Computed properties of SrHfP6 (Cm)

This crystal was modelled from SrHfAs6 (Cm; itself made from EuAs3 by substitution) by replacing As by P.

Method
We optimised the atoms and lattice with plane-wave PBE in VASP, keeping the symmetry. For comparison we relaxed it with the machine-learned potential PET-MAD-S 1.6.

Computing times, on virtual CPUs of a shared server
Method | k-points | One run
PBE (VASP) | 6×6×7 | 5.4 min on 1 CPU
PET-MAD-S 1.6 | n/a | under 1 s on 1 CPU
One run is the wall time to compute the 8-atom cell from scratch, at fixed geometry with those k-points, plus any analysis of its bands, orbitals and charges, which differs between methods.

A machine-learned potential finds that this structure, once disturbed, distorts and gains at least 57 meV per atom. The density of states is a broadened average over interpolated bands, and can be 20% or more from the value at the Fermi level itself. The formation energy's elemental references include orthorhombic P.

Properties
Property | Method and value
Formation energy (eV/atom) | PBE gives −0.428, PET-MAD-S 1.6 gives −0.502
Volume per atom (Å³) | PBE gives 20.20, PET-MAD-S 1.6 gives 19.44
Density of states at E_F (states/eV per atom) | PBE gives 0.28

It has no band gap in PBE, and the states at the Fermi level are mainly P p and Hf d.

Stability
At 0 K, PET-MAD-S 1.6 finds it unstable against strain.

Structure
data_SrHfP6
_symmetry_space_group_name_H-M 'Cm'
_symmetry_Int_Tables_number 8
_cell_length_a 9.147
_cell_length_b 7.574
_cell_length_c 4.95
_cell_angle_alpha 90
_cell_angle_beta 109.58
_cell_angle_gamma 90
loop_
_atom_site_label
_atom_site_fract_x
_atom_site_fract_y
_atom_site_fract_z
P1 0.5046 0 0.253
P2 0.4998 0 0.817
P3 0.3579 0.3415 0.1761
P4 0.1489 0.2617 0.8089
Sr1 0.1873 0 0.3254
Hf1 0.7947 0 0.6348